Relaxed structures: MnCoGeSi

Biaxial strain was applied to MnCoGeSi in the (001) plane. Positive strain is tensile. Indices refer to the conventional cell of the ordered crystal (P21). The atoms and the rest of the lattice relaxed, so that the only stress is the imposed one.

MnCoGeSi (P21), +1% biaxial strain in the (001) plane, spin-polarized, relaxed in PBEsol (VASP):
{"group": "P2_1", "cell": {"a": 4.513, "b": 4.555, "c": 4.583, "beta": 90.69}, "sites": [["Co", "2a", 0.1061, 0.1345, 0.143], ["Ge", "2a", 0.4042, 0.844, 0.8449], ["Mn", "2a", 0.3882, 0.3615, 0.6305], ["Si", "2a", 0.0874, 0.66, 0.3419]]}

MnCoGeSi (P21), +2% biaxial strain in the (001) plane, spin-polarized, relaxed in PBEsol (VASP) (doubtful):
{"group": "P2_1", "cell": {"a": 4.482, "b": 4.6, "c": 4.628, "beta": 90.69}, "sites": [["Co", "2a", 0.1064, 0.1326, 0.1422], ["Ge", "2a", 0.4041, 0.8442, 0.8442], ["Mn", "2a", 0.3884, 0.3629, 0.6298], ["Si", "2a", 0.0874, 0.6603, 0.3415]]}

MnCoGeSi (P21), +2% biaxial strain in the (001) plane, other dimensions held, spin-polarized, relaxed in PBEsol (VASP) (doubtful):
{"group": "P2_1", "cell": {"a": 4.543, "b": 4.6, "c": 4.628, "beta": 90.73}, "sites": [["Co", "2a", 0.1074, 0.133, 0.142], ["Ge", "2a", 0.4035, 0.8438, 0.8444], ["Mn", "2a", 0.3877, 0.3625, 0.6293], ["Si", "2a", 0.0872, 0.6607, 0.3411]]}
